Crystal record: Ti2Nb2VN5 (R3m)

The starting structure is that of TiN (Fm-3m), with 2/5 of the Ti replaced by Nb and 1/5 of the Ti replaced by V in one ordered arrangement.

LDA: plane-wave DFT (VASP), gave the structure
MACE-MPA-0: machine-learned potential, relaxed for itself
r2SCAN: meta-GGA DFT (VASP), relaxed for itself

Computing times, on virtual CPUs of a shared server
Method | k-points | One run
LDA (VASP) | 13×13×13 | 2.9 min on 6 CPUs
r2SCAN (VASP) | 13×13×13 | 3.9 min on 16 CPUs
MACE-MPA-0 | n/a | under 1 s on 1 CPU
One run is the wall time to compute the 10-atom cell from scratch, at fixed geometry with those k-points, plus any analysis of its bands, orbitals and charges, which differs between methods.

A machine-learned potential finds that this structure, once disturbed, distorts and gains at least 11 meV per atom. The density of states is a broadened average over interpolated bands, and can be 20% or more from the value at the Fermi level itself. The k-mesh alone can make changes of about 3% in the density of states, so its trend here is hardly resolved.

Formation energy (eV/atom): LDA gives −1.728, MACE-MPA-0 gives −1.304
Volume per atom (Å³): LDA gives 9.44, MACE-MPA-0 gives 9.90, r2SCAN gives 9.95
Bulk modulus (GPa): MACE-MPA-0 gives 271
Density of states at E_F (states/eV per atom): LDA gives 0.47, r2SCAN gives 0.48

It has no band gap in LDA, and the states at the Fermi level are mainly V d, Nb d and Ti d.

At 0 K, MACE-MPA-0 finds it unstable, with imaginary vibration in a supercell of 40 atoms (down to 86i cm⁻¹).

{"space_group": "R3m (No. 160, hexagonal axes)", "abc_angstrom": [2.977, 2.977, 36.896], "angles": [90, 90, 120], "sites": [["N", "3a", 0, 0, 0.6988], ["N", "3a", 0, 0, 0.0961], ["N", "3a", 0, 0, 0.5021], ["N", "3a", 0, 0, 0.8989], ["N", "3a", 0, 0, 0.3039], ["Ti", "3a", 0, 0, 0.397], ["Ti", "3a", 0, 0, 0.2008], ["V", "3a", 0, 0, 0.0021], ["Nb", "3a", 0, 0, 0.7992], ["Nb", "3a", 0, 0, 0.6012]]}